Relaxed structures: TiPt2Se6

In TiPt2Se6, every Ti atom was replaced by Nb or Hf. Each began in the structure of TiPt2Se6, and the atoms and the lattice relaxed within its symmetry.

TiPt2Se6 (C2/m), unstable to distortion according to a learned potential, relaxed in r2SCAN+D3(BJ) (VASP):
{"group": "C2/m", "cell": {"a": 13.217, "b": 3.657, "c": 8.61, "beta": 105.81}, "sites": [["Pt", "4i", 0.1648, 0.5, 0.3294], ["Se", "4i", 0.0304, 0, 0.3058], ["Se", "4i", 0.1395, 0.5, 0.025], ["Se", "4i", 0.2015, 0.5, 0.6301], ["Ti", "2a", 0, 0, 0]]}

TiPt2Se6 (C2/m), unstable to distortion according to a learned potential, relaxed in rev-vdW-DF2 (VASP):
{"group": "C2/m", "cell": {"a": 13.004, "b": 3.684, "c": 8.508, "beta": 104.14}, "sites": [["Pt", "4i", 0.1647, 0.5, 0.3269], ["Se", "4i", 0.0277, 0, 0.3078], ["Se", "4i", 0.1408, 0.5, 0.0179], ["Se", "4i", 0.1991, 0.5, 0.6332], ["Ti", "2a", 0, 0, 0]]}

TiPt2Se6 (C2/m), unstable to distortion according to a learned potential, relaxed in LDA (GPAW):
{"group": "C2/m", "cell": {"a": 12.412, "b": 3.637, "c": 8.184, "beta": 101.09}, "sites": [["Pt", "4i", 0.1646, 0.5, 0.325], ["Se", "4i", 0.0247, 0, 0.3107], ["Se", "4i", 0.1431, 0.5, 0.0102], ["Se", "4i", 0.1966, 0.5, 0.6377], ["Ti", "2a", 0, 0, 0]]}

NbPt2Se6 (C2/m), unstable to distortion according to a learned potential, relaxed in r2SCAN+D3(BJ) (VASP):
{"group": "C2/m", "cell": {"a": 13.273, "b": 3.667, "c": 8.613, "beta": 105.27}, "sites": [["Nb", "2a", 0, 0, 0], ["Pt", "4i", 0.1666, 0.5, 0.3302], ["Se", "4i", 0.0315, 0, 0.3092], ["Se", "4i", 0.1434, 0.5, 0.0252], ["Se", "4i", 0.2006, 0.5, 0.629]]}

NbPt2Se6 (C2/m), unstable to distortion according to a learned potential, relaxed in rev-vdW-DF2 (VASP):
{"group": "C2/m", "cell": {"a": 13.139, "b": 3.682, "c": 8.557, "beta": 104.51}, "sites": [["Nb", "2a", 0, 0, 0], ["Pt", "4i", 0.1653, 0.5, 0.3268], ["Se", "4i", 0.0279, 0, 0.3107], ["Se", "4i", 0.1447, 0.5, 0.0187], ["Se", "4i", 0.1988, 0.5, 0.631]]}

HfPt2Se6 (C2/m), relaxed in LDA (GPAW):
{"group": "C2/m", "cell": {"a": 11.96, "b": 3.679, "c": 10.106, "beta": 117.19}, "sites": [["Hf", "2a", 0, 0, 0], ["Pt", "4i", 0.1623, 0.5, 0.3286], ["Se", "4i", 0.0029, 0, 0.2635], ["Se", "4i", 0.1769, 0.5, 0.0862], ["Se", "4i", 0.1809, 0.5, 0.5817]]}

HfPt2Se6 (C2/m), held on the lattice of TiPt2Se6, relaxed in r2SCAN+D3(BJ) (VASP):
{"group": "C2/m", "cell": {"a": 13.216, "b": 3.657, "c": 8.611, "beta": 105.82}, "sites": [["Hf", "2a", 0, 0, 0], ["Pt", "4i", 0.165, 0.5, 0.3306], ["Se", "4i", 0.0316, 0, 0.3168], ["Se", "4i", 0.1467, 0.5, 0.0266], ["Se", "4i", 0.2016, 0.5, 0.6301]]}

HfPt2Se6 (C2/m), held on the lattice of TiPt2Se6, relaxed in rev-vdW-DF2 (VASP):
{"group": "C2/m", "cell": {"a": 12.999, "b": 3.684, "c": 8.508, "beta": 104.11}, "sites": [["Hf", "2a", 0, 0, 0], ["Pt", "4i", 0.1656, 0.5, 0.3271], ["Se", "4i", 0.03, 0, 0.3195], ["Se", "4i", 0.1479, 0.5, 0.0179], ["Se", "4i", 0.1985, 0.5, 0.6327]]}
